Relaxed structures: BaPd3Ga4

The amount of Au in BaPd3Ga4 was varied, by putting it in place of one Pd atom (8-fold site) in cells of 32 and 16 atoms. In each cell the atoms and the lattice relaxed.

BaPd3Ga4 (P4/mmm), relaxed in SG4 (VASP):
{"group": "P4/mmm", "cell": {"a": 4.343, "c": 8.234}, "sites": [["Ba", "1a", 0, 0, 0], ["Ga", "4i", 0, 0.5, 0.333], ["Pd", "1b", 0, 0, 0.5], ["Pd", "2h", 0.5, 0.5, 0.1724]]}

BaPd3Ga4 (P4/mmm), relaxed in BLYP (VASP):
{"group": "P4/mmm", "cell": {"a": 4.571, "c": 8.52}, "sites": [["Ba", "1a", 0, 0, 0], ["Ga", "4i", 0, 0.5, 0.3321], ["Pd", "1b", 0, 0, 0.5], ["Pd", "2h", 0.5, 0.5, 0.1782]]}

BaPd3Ga4 (P4/mmm), relaxed in r2SCAN+D3(BJ)-ATM (our DFT code):
{"group": "P4/mmm", "cell": {"a": 4.376, "c": 8.246}, "sites": [["Ba", "1a", 0, 0, 0], ["Ga", "4i", 0, 0.5, 0.335], ["Pd", "1b", 0, 0, 0.5], ["Pd", "2h", 0.5, 0.5, 0.1782]]}

BaPd3Ga4 (P4/mmm), relaxed in HSE03 (our DFT code):
{"group": "P4/mmm", "cell": {"a": 4.404, "c": 8.359}, "sites": [["Ba", "1a", 0, 0, 0], ["Ga", "4i", 0, 0.5, 0.3356], ["Pd", "1b", 0, 0, 0.5], ["Pd", "2h", 0.5, 0.5, 0.1806]]}

BaPd3Ga4 (P4/mmm), relaxed in LDA (SIESTA):
{"group": "P4/mmm", "cell": {"a": 4.317, "c": 8.161}, "sites": [["Ba", "1a", 0, 0, 0], ["Ga", "4i", 0, 0.5, 0.3317], ["Pd", "1b", 0, 0, 0.5], ["Pd", "2h", 0.5, 0.5, 0.1703]]}

Au substituting for Pd (8-fold site) in BaPd3Ga4 (P4/mmm), 8.33% Au, relaxed in r2SCAN (our DFT code):
{"group": "I4/mmm", "cell": {"a": 8.807, "c": 16.632}, "sites": [["Au", "2b", 0, 0, 0.5], ["Ba", "4d", 0, 0.5, 0.25], ["Ba", "4e", 0, 0, 0.2504], ["Ga", "16n", 0, 0.2495, 0.0825], ["Ga", "16n", 0, 0.2558, 0.4156], ["Pd", "2a", 0, 0, 0], ["Pd", "4c", 0, 0.5, 0], ["Pd", "16m", 0.2494, 0.2494, 0.1605]]}

Au substituting for Pd (8-fold site) in BaPd3Ga4 (P4/mmm), 8.33% Au, relaxed in PBEsol (our DFT code):
{"group": "I4/mmm", "cell": {"a": 8.719, "c": 16.523}, "sites": [["Au", "2b", 0, 0, 0.5], ["Ba", "4d", 0, 0.5, 0.25], ["Ba", "4e", 0, 0, 0.2504], ["Ga", "16n", 0, 0.2495, 0.0836], ["Ga", "16n", 0, 0.2557, 0.4144], ["Pd", "2a", 0, 0, 0], ["Pd", "4c", 0, 0.5, 0], ["Pd", "16m", 0.2493, 0.2493, 0.1635]]}

Au substituting for Pd (8-fold site) in BaPd3Ga4 (P4/mmm), 8.33% Au, relaxed in SG4 (VASP):
{"group": "I4/mmm", "cell": {"a": 8.702, "c": 16.542}, "sites": [["Au", "2b", 0, 0, 0.5], ["Ba", "4d", 0, 0.5, 0.25], ["Ba", "4e", 0, 0, 0.2504], ["Ga", "16n", 0, 0.2495, 0.0835], ["Ga", "16n", 0, 0.2555, 0.4145], ["Pd", "2a", 0, 0, 0], ["Pd", "4c", 0, 0.5, 0], ["Pd", "16m", 0.2493, 0.2493, 0.1641]]}

Au substituting for Pd (8-fold site) in BaPd3Ga4 (P4/mmm), 8.33% Au, relaxed in r2SCAN+D3(BJ)-ATM (our DFT code):
{"group": "I4/mmm", "cell": {"a": 8.766, "c": 16.566}, "sites": [["Au", "2b", 0, 0, 0.5], ["Ba", "4d", 0, 0.5, 0.25], ["Ba", "4e", 0, 0, 0.2504], ["Ga", "16n", 0, 0.2495, 0.0826], ["Ga", "16n", 0, 0.2557, 0.4154], ["Pd", "2a", 0, 0, 0], ["Pd", "4c", 0, 0.5, 0], ["Pd", "16m", 0.2494, 0.2494, 0.1614]]}

Au substituting for Pd (8-fold site) in BaPd3Ga4 (P4/mmm), 8.33% Au, relaxed in HSE06 (our DFT code):
{"group": "I4/mmm", "cell": {"a": 8.812, "c": 16.797}, "sites": [["Au", "2b", 0, 0, 0.5], ["Ba", "4d", 0, 0.5, 0.25], ["Ba", "4e", 0, 0, 0.2504], ["Ga", "16n", 0, 0.2495, 0.0821], ["Ga", "16n", 0, 0.2559, 0.4158], ["Pd", "2a", 0, 0, 0], ["Pd", "4c", 0, 0.5, 0], ["Pd", "16m", 0.2493, 0.2493, 0.16]]}

Au substituting for Pd (8-fold site) in BaPd3Ga4 (P4/mmm), 8.33% Au, relaxed in HSE03 (our DFT code):
{"group": "I4/mmm", "cell": {"a": 8.822, "c": 16.806}, "sites": [["Au", "2b", 0, 0, 0.5], ["Ba", "4d", 0, 0.5, 0.25], ["Ba", "4e", 0, 0, 0.2504], ["Ga", "16n", 0, 0.2495, 0.0823], ["Ga", "16n", 0, 0.256, 0.4156], ["Pd", "2a", 0, 0, 0], ["Pd", "4c", 0, 0.5, 0], ["Pd", "16m", 0.2493, 0.2493, 0.1601]]}

Au substituting for Pd (8-fold site) in BaPd3Ga4 (P4/mmm), 8.33% Au, relaxed in LDA (SIESTA):
{"group": "I4/mmm", "cell": {"a": 8.659, "c": 16.369}, "sites": [["Au", "2b", 0, 0, 0.5], ["Ba", "4d", 0, 0.5, 0.25], ["Ba", "4e", 0, 0, 0.2507], ["Ga", "16n", 0, 0.2494, 0.0841], ["Ga", "16n", 0, 0.2558, 0.4138], ["Pd", "2a", 0, 0, 0], ["Pd", "4c", 0, 0.5, 0], ["Pd", "16m", 0.2492, 0.2492, 0.165]]}

Au substituting for Pd (8-fold site) in BaPd3Ga4 (P4/mmm), 16.7% Au, relaxed in r2SCAN (our DFT code) (doubtful: the k-mesh, or the interpolation on it, may be too coarse):
{"group": "I4/mmm", "cell": {"a": 6.225, "c": 16.769}, "sites": [["Au", "2a", 0, 0, 0], ["Ba", "4e", 0, 0, 0.2477], ["Ga", "16m", 0.244, 0.244, 0.4151], ["Pd", "2b", 0, 0, 0.5], ["Pd", "8g", 0, 0.5, 0.1606]]}

Au substituting for Pd (8-fold site) in BaPd3Ga4 (P4/mmm), 16.7% Au, relaxed in PBEsol (our DFT code) (doubtful: the k-mesh, or the interpolation on it, may be too coarse):
{"group": "I4/mmm", "cell": {"a": 6.163, "c": 16.649}, "sites": [["Au", "2a", 0, 0, 0], ["Ba", "4e", 0, 0, 0.2479], ["Ga", "16m", 0.2444, 0.2444, 0.414], ["Pd", "2b", 0, 0, 0.5], ["Pd", "8g", 0, 0.5, 0.1637]]}

Au substituting for Pd (8-fold site) in BaPd3Ga4 (P4/mmm), 16.7% Au, relaxed in SG4 (VASP) (doubtful: the k-mesh, or the interpolation on it, may be too coarse):
{"group": "I4/mmm", "cell": {"a": 6.152, "c": 16.669}, "sites": [["Au", "2a", 0, 0, 0], ["Ba", "4e", 0, 0, 0.2482], ["Ga", "16m", 0.2447, 0.2447, 0.4141], ["Pd", "2b", 0, 0, 0.5], ["Pd", "8g", 0, 0.5, 0.1642]]}

Au substituting for Pd (8-fold site) in BaPd3Ga4 (P4/mmm), 16.7% Au, relaxed in BLYP (VASP) (doubtful: the k-mesh, or the interpolation on it, may be too coarse):
{"group": "I4/mmm", "cell": {"a": 6.501, "c": 17.198}, "sites": [["Au", "2a", 0, 0, 0], ["Ba", "4e", 0, 0, 0.2462], ["Ga", "16m", 0.2422, 0.2422, 0.4133], ["Pd", "2b", 0, 0, 0.5], ["Pd", "8g", 0, 0.5, 0.1616]]}

Au substituting for Pd (8-fold site) in BaPd3Ga4 (P4/mmm), 16.7% Au, relaxed in r2SCAN+D3(BJ)-ATM (our DFT code) (doubtful: the k-mesh, or the interpolation on it, may be too coarse):
{"group": "I4/mmm", "cell": {"a": 6.197, "c": 16.7}, "sites": [["Au", "2a", 0, 0, 0], ["Ba", "4e", 0, 0, 0.2478], ["Ga", "16m", 0.2442, 0.2442, 0.4149], ["Pd", "2b", 0, 0, 0.5], ["Pd", "8g", 0, 0.5, 0.1614]]}

Au substituting for Pd (8-fold site) in BaPd3Ga4 (P4/mmm), 16.7% Au, relaxed in HSE06 (our DFT code) (doubtful: the k-mesh, or the interpolation on it, may be too coarse):
{"group": "I4/mmm", "cell": {"a": 6.229, "c": 16.937}, "sites": [["Au", "2a", 0, 0, 0], ["Ba", "4e", 0, 0, 0.2477], ["Ga", "16m", 0.244, 0.244, 0.4153], ["Pd", "2b", 0, 0, 0.5], ["Pd", "8g", 0, 0.5, 0.1602]]}

Au substituting for Pd (8-fold site) in BaPd3Ga4 (P4/mmm), 16.7% Au, relaxed in HSE03 (our DFT code) (doubtful: the k-mesh, or the interpolation on it, may be too coarse):
{"group": "I4/mmm", "cell": {"a": 6.236, "c": 16.945}, "sites": [["Au", "2a", 0, 0, 0], ["Ba", "4e", 0, 0, 0.2477], ["Ga", "16m", 0.244, 0.244, 0.4152], ["Pd", "2b", 0, 0, 0.5], ["Pd", "8g", 0, 0.5, 0.1603]]}

Au substituting for Pd (8-fold site) in BaPd3Ga4 (P4/mmm), 16.7% Au, relaxed in LDA (SIESTA) (doubtful: the k-mesh, or the interpolation on it, may be too coarse):
{"group": "I4/mmm", "cell": {"a": 6.128, "c": 16.464}, "sites": [["Au", "2a", 0, 0, 0], ["Ba", "4e", 0, 0, 0.2478], ["Ga", "16m", 0.2443, 0.2443, 0.4135], ["Pd", "2b", 0, 0, 0.5], ["Pd", "8g", 0, 0.5, 0.1652]]}
